Sr3MgNi14 (R3m)

The starting structure is that of Ca3MgNi14 (R3m), with Ca replaced by Sr.

VASP relaxed the atoms and the lattice in PBE, with PBE PAW potentials (Mg, Ni_pv, Sr_sv), a 520 eV cutoff, Gaussian smearing of 0.1 eV and 6×6×6 k-points along the computed cell's own vectors. The spins are collinear and spin–orbit coupling is left out, so no moment has an orbital part. An atom's moment is the part within a sphere round it, so the atoms' moments needn't add up to the cell's. In a test, a search of spin orders like the one below ended with antiparallel spins for three in four known antiferromagnets, and with parallel ones for seven in eight ferromagnets.

Computing times, on virtual CPUs of a shared server
Method | k-points | Work | Runs | Total CPU time
PBE (VASP) | 6×6×6 | 1 cell of 18 atoms, relaxed | 4 | 14 h
A total includes any relaxation, mostly from another method's geometry, and further runs for band edges, spin states, other properties or references, whose cells and meshes can differ.

The PBE formation energy is against the pure elements, each relaxed by the same method, and has no fitted corrections. In a test on known compounds, such values lay typically 0.05 eV per atom from measured enthalpies, and over 0.18 in one case of ten. It doesn't show whether the crystal is stable against other compounds.

The crystal is trigonal, R3m (No. 160, hexagonal axes), with a = 5.042 Å, c = 35.862 Å. These and the sites are of the conventional cell, and the computed one has 18 atoms.

Element | Site | Position | Spin moment in PBE (μB)
Mg | 3a | 0, 0, 0.1472 | 0.00
Ni | 3a | 0, 0, 0.7225 | 0.40
Ni | 3a | 0, 0, 0.2780 | 0.43
Ni | 3a | 0, 0, 0.6115 | 0.41
Ni | 3a | 0, 0, 0.3880 | 0.45
Ni | 9b | 0.1666, 0.3332, 0.2235 | 0.37
Ni | 9b | 0.0028, 0.5014, 0.1102 | 0.37
Ni | 9b | 0.5004, 0.0008, 0.0002 | 0.48
Ni | 3a | 0, 0, 0.4993 | 0.28
Sr | 3a | 0, 0, 0.9481 | −0.03
Sr | 3a | 0, 0, 0.0537 | −0.03
Sr | 3a | 0, 0, 0.8498 | −0.03

Property | Method and value
Net spin moment of the 18-atom cell | PBE gives 5.09 μB
Formation energy | PBE gives −0.037 eV/atom
Volume | PBE gives 14.62 Å³ per atom

In PBE the state given has parallel spins, and no gap or one of under 0.1 eV. Its spins started with sizes of 1.5 μB on Ni. The crystal was first relaxed from a start with parallel spins, and two other patterns of signs were then tried at that geometry. The first state is the one given. The nearest other had no atom with a moment of 0.1 μB or more, with a net moment of 0.18 μB for this cell, and lay 8 meV per atom of Ni above it. So small a difference leaves the true order open. The relaxation kept the symmetry of the atoms and their starting spins. Any distortions of under 0.02 Å were then averaged out.